Relaxed structures: CuFeO2

In CuFeO2, every Fe atom was replaced by Mn or Ni. Each began in the structure of CuFeO2, and the atoms and the lattice relaxed within its symmetry.

CuFeO2 (R-3m), spin-polarized, unstable to distortion according to a learned potential, relaxed in r2SCAN (VASP):
{"group": "R-3m", "cell": {"a": 3.018, "c": 17.242}, "sites": [["Cu", "3a", 0, 0, 0], ["Fe", "3b", 0, 0, 0.5], ["O", "6c", 0, 0, 0.1059]]}

CuFeO2 (R-3m), spin-polarized, unstable to distortion according to a learned potential, relaxed in PBEsol (VASP) (doubtful):
{"group": "R-3m", "cell": {"a": 2.78, "c": 17.311}, "sites": [["Cu", "3a", 0, 0, 0], ["Fe", "3b", 0, 0, 0.5], ["O", "6c", 0, 0, 0.1068]]}

CuMnO2 (R-3m), spin-polarized, unstable to distortion according to a learned potential, relaxed in PBEsol (VASP):
{"group": "R-3m", "cell": {"a": 3.032, "c": 16.897}, "sites": [["Cu", "3a", 0, 0, 0], ["Mn", "3b", 0, 0, 0.5], ["O", "6c", 0, 0, 0.1079]]}

CuNiO2 (R-3m), spin-polarized, relaxed in r2SCAN (VASP):
{"group": "R-3m", "cell": {"a": 2.913, "c": 16.884}, "sites": [["Cu", "3a", 0, 0, 0], ["Ni", "3b", 0, 0, 0.5], ["O", "6c", 0, 0, 0.1074]]}

CuNiO2 (R-3m), spin-polarized, relaxed in PBEsol (VASP):
{"group": "R-3m", "cell": {"a": 2.893, "c": 16.797}, "sites": [["Cu", "3a", 0, 0, 0], ["Ni", "3b", 0, 0, 0.5], ["O", "6c", 0, 0, 0.1081]]}

CuNiO2 (R-3m), held on the lattice of CuFeO2, spin-polarized, relaxed in r2SCAN (VASP) (doubtful: a control may not isolate what it is meant to, or may not be quite as described):
{"group": "R-3m", "cell": {"a": 2.841, "c": 17.433}, "sites": [["Cu", "3a", 0, 0, 0], ["Ni", "3b", 0, 0, 0.5], ["O", "6c", 0, 0, 0.106]]}

CuNiO2 (R-3m), held on the lattice of CuFeO2, spin-polarized, relaxed in PBEsol (VASP):
{"group": "R-3m", "cell": {"a": 2.78, "c": 17.311}, "sites": [["Cu", "3a", 0, 0, 0], ["Ni", "3b", 0, 0, 0.5], ["O", "6c", 0, 0, 0.1062]]}
